Relaxed structures: TiCo2

In TiCo2, one Ti atom in 8 was replaced by V, Zr or Mo. All runs used one cell of 24 atoms, in which the atoms and the lattice relaxed.

V substituting for Ti in TiCo2 (Fd-3m), 1 in 8, spin-polarized, relaxed in PBEsol (VASP):
{"group": "P-43m", "cell": {"a": 6.531}, "sites": [["Co", "4e", 0.3752, 0.3752, 0.3752], ["Co", "12i", 0.124, 0.124, 0.3729], ["Ti", "3c", 0, 0.5, 0.5], ["Ti", "4e", 0.2462, 0.2462, 0.7538], ["V", "1a", 0, 0, 0]]}

Zr substituting for Ti in TiCo2 (Fd-3m), 1 in 8, relaxed in PBEsol (VASP):
{"group": "P-43m", "cell": {"a": 6.58}, "sites": [["Co", "4e", 0.375, 0.375, 0.375], ["Co", "12i", 0.127, 0.127, 0.3794], ["Ti", "3c", 0, 0.5, 0.5], ["Ti", "4e", 0.256, 0.256, 0.744], ["Zr", "1a", 0, 0, 0]]}

Mo substituting for Ti in TiCo2 (Fd-3m), 1 in 8, spin-polarized, relaxed in PBEsol (VASP):
{"group": "P-43m", "cell": {"a": 6.544}, "sites": [["Co", "4e", 0.3754, 0.3754, 0.3754], ["Co", "12i", 0.1245, 0.1245, 0.3744], ["Mo", "1a", 0, 0, 0], ["Ti", "3c", 0, 0.5, 0.5], ["Ti", "4e", 0.2475, 0.2475, 0.7525]]}
